Relaxed structures: Ti3Ru2Fe

The amount of Mn in Ti3Ru2Fe was varied, by putting it in place of one Ru atom in cells of 24 and 12 atoms. In each cell the atoms and the lattice relaxed.

Ti3Ru2Fe (P4/mmm), relaxed in SCAN+rVV10 (VASP):
{"group": "P4/mmm", "cell": {"a": 3.019, "c": 9.037}, "sites": [["Fe", "1d", 0.5, 0.5, 0.5], ["Ru", "2h", 0.5, 0.5, 0.1702], ["Ti", "1a", 0, 0, 0], ["Ti", "2g", 0, 0, 0.3392]]}

Mn substituting for Ru in Ti3Ru2Fe (P4/mmm), 12.5% Mn, relaxed in r2SCAN (VASP):
{"group": "I4mm", "cell": {"a": 6.05, "c": 18.111}, "sites": [["Fe", "2a", 0, 0, 0.4997], ["Fe", "2a", 0, 0, 0.9999], ["Fe", "4b", 0, 0.5, 0], ["Mn", "2a", 0, 0, 0.3349], ["Ru", "2a", 0, 0, 0.1651], ["Ru", "2a", 0, 0, 0.665], ["Ru", "2a", 0, 0, 0.8352], ["Ru", "4b", 0, 0.5, 0.1649], ["Ru", "4b", 0, 0.5, 0.3351], ["Ti", "8c", 0.2469, 0.2469, 0.4188], ["Ti", "8c", 0.2473, 0.2473, 0.2512], ["Ti", "8c", 0.2499, 0.2499, 0.08]]}

Mn substituting for Ru in Ti3Ru2Fe (P4/mmm), 12.5% Mn, relaxed in PBEsol (VASP):
{"group": "I4mm", "cell": {"a": 5.998, "c": 17.953}, "sites": [["Fe", "2a", 0, 0, 0.4997], ["Fe", "2a", 0, 0, 0.9999], ["Fe", "4b", 0, 0.5, 0.5], ["Mn", "2a", 0, 0, 0.3349], ["Ru", "2a", 0, 0, 0.165], ["Ru", "2a", 0, 0, 0.6651], ["Ru", "2a", 0, 0, 0.8353], ["Ru", "4b", 0, 0.5, 0.1649], ["Ru", "4b", 0, 0.5, 0.3352], ["Ti", "8c", 0.2469, 0.2469, 0.4189], ["Ti", "8c", 0.2473, 0.2473, 0.2512], ["Ti", "8c", 0.2499, 0.2499, 0.0799]]}

Mn substituting for Ru in Ti3Ru2Fe (P4/mmm), 12.5% Mn, relaxed in SCAN+rVV10 (VASP):
{"group": "I4mm", "cell": {"a": 6.024, "c": 18.042}, "sites": [["Fe", "2a", 0, 0, 0.4984], ["Fe", "2a", 0, 0, 0.9986], ["Fe", "4b", 0, 0.5, 0.0015], ["Mn", "2a", 0, 0, 0.3344], ["Ru", "2a", 0, 0, 0.165], ["Ru", "2a", 0, 0, 0.6649], ["Ru", "2a", 0, 0, 0.8349], ["Ru", "4b", 0, 0.5, 0.1651], ["Ru", "4b", 0, 0.5, 0.3351], ["Ti", "8c", 0.2473, 0.2473, 0.4188], ["Ti", "8c", 0.2477, 0.2477, 0.251], ["Ti", "8c", 0.2499, 0.2499, 0.0803]]}

Mn substituting for Ru in Ti3Ru2Fe (P4/mmm), 25% Mn, relaxed in r2SCAN (VASP):
12
Lattice="-3.0148 3.0148 0 -3.0148 -3.0148 0 3.0148 0 9.0374" pbc="T T T"
Ti -3.015 0 0.043
Ti 0 0 0.043
Mn -1.507 -1.507 1.535
Ru -1.507 1.507 1.54
Ti -3.015 0 3.032
Ti 0 0 3.032
Fe -1.507 -1.507 4.516
Fe -1.507 1.507 4.517
Ti -3.015 0 5.962
Ti 0 0 5.962
Ru -1.507 -1.507 7.502
Ru -1.507 1.507 7.503

Mn substituting for Ru in Ti3Ru2Fe (P4/mmm), 25% Mn, relaxed in PBEsol (VASP):
12
Lattice="-2.9892 2.9892 0 -2.9892 -2.9892 0 2.9892 0 8.9517" pbc="T T T"
Ti -2.989 0 0.041
Ti 0 0 0.041
Mn -1.495 -1.495 1.522
Ru -1.495 1.495 1.526
Ti -2.989 0 3.005
Ti 0 0 3.005
Fe -1.495 -1.495 4.473
Fe -1.495 1.495 4.472
Ti -2.989 0 5.904
Ti 0 0 5.904
Ru -1.495 -1.495 7.433
Ru -1.495 1.495 7.433

Mn substituting for Ru in Ti3Ru2Fe (P4/mmm), 25% Mn, relaxed in SCAN+rVV10 (VASP):
12
Lattice="-3.0028 3.0028 0 -3.0028 -3.0028 0 3.0028 0 9.0112" pbc="T T T"
Ti -3.003 0 0.039
Ti 0 0 0.039
Mn -1.501 -1.501 1.527
Ru -1.501 1.501 1.533
Ti -3.003 0 3.024
Ti 0 0 3.024
Fe -1.501 -1.501 4.504
Fe -1.501 1.501 4.505
Ti -3.003 0 5.949
Ti 0 0 5.949
Ru -1.501 -1.501 7.481
Ru -1.501 1.501 7.483
